Computed properties of Hf2AuAl (I4/mmm)

This crystal was built from Ta2AuAl (Immm) by replacing Ta by Hf.

r2SCAN: meta-GGA DFT (VASP), gave the structure
HSE06: hybrid DFT (VASP), relaxed for itself
PBEsol: plane-wave DFT (VASP), relaxed for itself
RPA@r2SCAN: random-phase approximation (VASP), at the r2SCAN geometry

Computing times, on virtual CPUs of a shared AMD EPYC server
Method | k-points | One run
r2SCAN (VASP) | 10×10×10 | not given
r2SCAN (GPAW) | 10×10×10 | 2.4 min on 6 CPUs
PBEsol (VASP) | 10×10×10 | not given
rSCAN (VASP) | 10×10×10 | not given
HSE12 (VASP) | 8×8×8 | not given
HSE06 (VASP) | 8×8×8 | not given
RPA@r2SCAN (VASP) | n/a | not given
One run is the wall time to compute the 4-atom cell from scratch, at fixed geometry with those k-points, plus any analysis of its bands, orbitals and charges, which differs between methods. HSE12 (VASP) takes its exact exchange from every second k-point along each axis. HSE06 (VASP) takes its exact exchange from every second k-point along each axis. The RPA's time for a cell covers about twenty starts of its program, on the primitive cell and several k-meshes, which count as one run.

The RPA's numerical error is about 5 meV per atom in a crystal with a clear gap and 15 in one without, or at times three times that, so it doesn't resolve smaller differences. HSE06 tends to make a metal's bands too wide and its moments too large, so a GGA is often nearer to measurement. The density of states is a broadened average over interpolated bands, and can be 20% or more from the value at the Fermi level itself.

Property | r2SCAN | HSE06 | PBEsol | RPA@r2SCAN
Formation energy (eV/atom) | −0.434 | −0.408 | −0.446 | −0.356
Volume per atom (Å³) | 18.62 | 18.73 | 18.24 | n/a
Bulk modulus (GPa) | 136 | n/a | 137 | n/a
Density of states at E_F (states/eV per atom) | 0.81 | 0.61 | 0.88 | n/a
Shear modulus (GPa) | 43 | n/a | 43 | n/a
Debye temperature from elasticity (K) | 231 | n/a | 230 | n/a
Highest phonon at Γ (cm⁻¹) | n/a | n/a | 315 | n/a

It has no band gap in r2SCAN, and the states at the Fermi level are mainly Hf d. It has none in HSE12 or HSE06 either.

At 0 K, PBEsol finds no imaginary vibration at the zone centre.

data_Hf2AuAl
_symmetry_space_group_name_H-M 'I4/mmm'
_symmetry_Int_Tables_number 139
_cell_length_a 4.242
_cell_length_b 4.242
_cell_length_c 8.28
_cell_angle_alpha 90
_cell_angle_beta 90
_cell_angle_gamma 90
loop_
_atom_site_label
_atom_site_fract_x
_atom_site_fract_y
_atom_site_fract_z
Al1 0 0 0
Hf1 0 0.5 0.25
Au1 0 0 0.5